Crystal record: Sc3BiTe5Se (P21/m)

This crystal was built from Sc3BiS6 (P21/m) by replacing 16.7% of the S by Se in an ordered pattern, then replacing S by Te.

r2SCAN: meta-GGA DFT (VASP), gave the structure
HSE06: hybrid DFT (VASP), at the r2SCAN geometry
PBEsol: plane-wave DFT (VASP), relaxed for itself

Computing times, on virtual CPUs of a shared Intel Xeon server
Method | k-points | One run
r2SCAN (VASP) | 2×5×2 | not given
r2SCAN (GPAW) | 2×5×2 | 2.3 h on 8 CPUs
PBEsol (VASP) | 2×5×2 | not given
GLLB-SC (GPAW) | 2×5×2 | 8.9 min on 4 CPUs
Hartree-Fock (VASP) | 1×3×1 | not given
HSE06 (VASP) | 1×3×1 | not given
One run is the wall time to compute the 20-atom cell from scratch, at fixed geometry with those k-points, plus any analysis of its bands, orbitals and charges, which differs between methods.

Spin-orbit coupling is left out of the properties listed below, though the crystal holds Bi and Te.

The crystal is monoclinic, P21/m (No. 11), with a = 12.237 Å, b = 4.213 Å, c = 12.825 Å, β = 112.9°. Its sites are Te 2e (0.9948, 1/4, 0.1213), 2e (0.5614, 1/4, 0.3873), 2e (0.1199, 1/4, 0.4672), 2e (0.2257, 1/4, 0.7731), 2e (0.4118, 3/4, 0.0678); Se 2e (0.2556, 3/4, 0.2863); Sc 2e (0.5907, 1/4, 0.1691), 2e (0.3396, 1/4, 0.4297), 2e (0.0537, 3/4, 0.3102); Bi 2e (0.1935, 1/4, 0.9942).

Property | r2SCAN | HSE06 | PBEsol
Band gap (eV) | 0.71 | 1.05 | 0.46
Formation energy (eV/atom) | −1.146 | n/a | −0.968
Volume per atom (Å³) | 30.45 | n/a | 28.66
Harmonic-mean electron mass (m_e) | 0.721 | n/a | n/a

In r2SCAN the gap is direct; the valence edge is mainly Te p; the conduction edge is mainly Sc d. Hartree-Fock typically makes a semiconductor's gap 5.9 eV too wide. Hartree-Fock in the program VASP disagrees on the band gap, giving 6.06 eV.

At 0 K, the machine-learned potential MACE-MPA-0 finds no imaginary vibration in a supercell of 80 atoms.